NiAsO2 (P1)

The starting structure is a calculated one from the Alexandria database (agm003125097).

The geometry is from r2SCAN (VASP, 520 eV cutoff). Single-point runs followed with the hybrid HSE06 (VASP). Values from PBEsol (VASP) follow a separate relaxation.

Computing times, on virtual CPUs of a shared AMD EPYC server
Method | k-points | One run
r2SCAN (VASP) | 9×8×7 | not given
r2SCAN (GPAW) | 9×8×7 | 70 min on 8 CPUs
PBEsol (VASP) | 9×8×7 | not given
mBEEF (VASP) | 9×8×7 | not given
HSE06 (VASP) | 5×4×4 | not given
One run is the wall time to compute the 8-atom cell from scratch, at fixed geometry with those k-points, plus any analysis of its bands, orbitals and charges, which differs between methods.

The density of states is a broadened average over interpolated bands, and can be 20% or more from the value at the Fermi level itself. The spins were started parallel.

The crystal is triclinic (P1). Its primitive cell in extended XYZ format, in Å:
8
Lattice="3.9527 0.1335 -0.0357 1.6222 4.9225 -0.1558 0.9405 1.6891 5.2534" pbc="T T T"
O 1.561 3.9 1.59
O 0.946 1.683 3.133
O 4.471 6.408 5.025
O 3.756 2.092 0.607
Ni 3.887 0.14 -0.032
Ni 2.7 4.425 3.065
As 4.627 4.824 4.3
As 4.168 3.015 2.111

Property | r2SCAN | HSE06 | PBEsol
Band gap (eV) | 0.50 | 1.46 | 0.00
Formation energy (eV/atom) | −0.938 | n/a | n/a
Spin moment per atom (μB) | 0.25 | 0.25 | 0.14
Volume per atom (Å³) | 12.77 | n/a | n/a
Density of states within 0.4 eV of E_F (states/eV per atom) | n/a | n/a | 0.40

In r2SCAN the valence edge is mainly Ni d and O p; the conduction edge is mainly Ni d.

In r2SCAN an antiparallel order lies 21 meV per Ni atom lower and has a gap of 0.73 eV.